Relaxed structures: InGaSe2

In InGaSe2, one Se atom in 16 (next to 4 Ga and 2 In) was replaced by P or Sb. All runs used one cell of 32 atoms, in which the atoms and the lattice relaxed.

P substituting for Se (next to 4 Ga and 2 In) in InGaSe2 (P4/mmm), 1 in 16, relaxed in PBE (VASP):
{"group": "Fmm2", "cell": {"a": 11.3, "b": 16.358, "c": 16.381}, "sites": [["Ga", "8c", 0, 0.1101, 0.3542], ["Ga", "8c", 0, 0.1195, 0.126], ["Ga", "8c", 0, 0.1234, 0.6225], ["Ga", "8c", 0, 0.1271, 0.8757], ["In", "8b", 0.25, 0.25, 0], ["In", "8b", 0.25, 0.25, 0.2497], ["In", "8d", 0.2448, 0, 0.2486], ["In", "8d", 0.2496, 0, 0.4994], ["P", "4a", 0, 0, 0.2461], ["Se", "4a", 0, 0, 0.0047], ["Se", "4a", 0, 0, 0.4962], ["Se", "4a", 0, 0, 0.7496], ["Se", "8c", 0, 0.2412, 0.0085], ["Se", "8c", 0, 0.2448, 0.2539], ["Se", "16e", 0.2437, 0.1252, 0.3757], ["Se", "16e", 0.2483, 0.1248, 0.1256]]}

Sb substituting for Se (next to 4 Ga and 2 In) in InGaSe2 (P4/mmm), 1 in 16, relaxed in PBE (VASP):
{"group": "I4/mmm", "cell": {"a": 11.535, "c": 11.553}, "sites": [["Ga", "8i", 0, 0.2522, 0], ["Ga", "8j", 0, 0.2506, 0.5], ["In", "4d", 0, 0.5, 0.25], ["In", "4e", 0, 0, 0.2558], ["In", "8f", 0.25, 0.25, 0.25], ["Sb", "2a", 0, 0, 0], ["Se", "2b", 0, 0, 0.5], ["Se", "4c", 0, 0.5, 0], ["Se", "8h", 0.2482, 0.2482, 0.5], ["Se", "16n", 0, 0.2543, 0.2516]]}
